Relaxed structures: W3MoSe8

Hydrostatic pressure was applied to W3MoSe8. The atoms and the lattice relaxed at each pressure.

W3MoSe8 (P-6m2), at 2 GPa, relaxed in PBE+D3(BJ) (VASP):
{"group": "P-6m2", "cell": {"a": 3.258, "c": 25.016}, "sites": [["Mo", "1e", "2/3", "1/3", 0], ["Se", "2h", "1/3", "2/3", 0.067], ["Se", "2h", "1/3", "2/3", 0.4325], ["Se", "2i", "2/3", "1/3", 0.1821], ["Se", "2i", "2/3", "1/3", 0.3172], ["W", "1f", "2/3", "1/3", 0.5], ["W", "2h", "1/3", "2/3", 0.2496]]}

W3MoSe8 (P-6m2), at 4 GPa, relaxed in PBE+D3(BJ) (VASP):
{"group": "P-6m2", "cell": {"a": 3.239, "c": 24.659}, "sites": [["Mo", "1e", "2/3", "1/3", 0], ["Se", "2h", "1/3", "2/3", 0.0681], ["Se", "2h", "1/3", "2/3", 0.4314], ["Se", "2i", "2/3", "1/3", 0.181], ["Se", "2i", "2/3", "1/3", 0.3182], ["W", "1f", "2/3", "1/3", 0.5], ["W", "2h", "1/3", "2/3", 0.2496]]}

W3MoSe8 (P-6m2), at 8 GPa, relaxed in PBE+D3(BJ) (VASP):
{"group": "P-6m2", "cell": {"a": 3.204, "c": 24.176}, "sites": [["Mo", "1e", "2/3", "1/3", 0], ["Se", "2h", "1/3", "2/3", 0.0695], ["Se", "2h", "1/3", "2/3", 0.4299], ["Se", "2i", "2/3", "1/3", 0.1794], ["Se", "2i", "2/3", "1/3", 0.3197], ["W", "1f", "2/3", "1/3", 0.5], ["W", "2h", "1/3", "2/3", 0.2496]]}
